Relaxed structures: TiSiC2

In TiSiC2, every Ti atom was replaced by Zr or Hf. Each began in the structure of TiSiC2, and the atoms and the lattice relaxed within its symmetry.

ZrSiC2 (P3m1), relaxed in PBEsol (VASP):
{"group": "P3m1", "cell": {"a": 3.365, "c": 5.375}, "sites": [["C", "1a", 0, 0, 0.3474], ["C", "1c", "2/3", "1/3", 0.911], ["Si", "1a", 0, 0, 0.0021], ["Zr", "1c", "2/3", "1/3", 0.4895]]}

ZrSiC2 (P3m1), relaxed in PBE (Quantum ESPRESSO):
{"group": "P3m1", "cell": {"a": 3.384, "c": 5.43}, "sites": [["C", "1a", 0, 0, 0.3468], ["C", "1c", "2/3", "1/3", 0.9101], ["Si", "1a", 0, 0, 0.0034], ["Zr", "1c", "2/3", "1/3", 0.4897]]}

HfSiC2 (P3m1), relaxed in PBE (Quantum ESPRESSO):
{"group": "P3m1", "cell": {"a": 3.388, "c": 5.385}, "sites": [["C", "1a", 0, 0, 0.3494], ["C", "1c", "2/3", "1/3", 0.9073], ["Hf", "1c", "2/3", "1/3", 0.4891], ["Si", "1a", 0, 0, 0.0043]]}

HfSiC2 (P3m1), held on the lattice of TiSiC2, relaxed in PBEsol (VASP):
{"group": "P3m1", "cell": {"a": 3.241, "c": 5.057}, "sites": [["C", "1a", 0, 0, 0.3505], ["C", "1c", "2/3", "1/3", 0.9137], ["Hf", "1c", "2/3", "1/3", 0.49], ["Si", "1a", 0, 0, 0.9958]]}

HfSiC2 (P3m1), held on the lattice of TiSiC2, relaxed in PBE (Quantum ESPRESSO):
{"group": "P3m1", "cell": {"a": 3.25, "c": 5.15}, "sites": [["C", "1a", 0, 0, 0.347], ["C", "1c", "2/3", "1/3", 0.9125], ["Hf", "1c", "2/3", "1/3", 0.4923], ["Si", "1a", 0, 0, 0.9981]]}
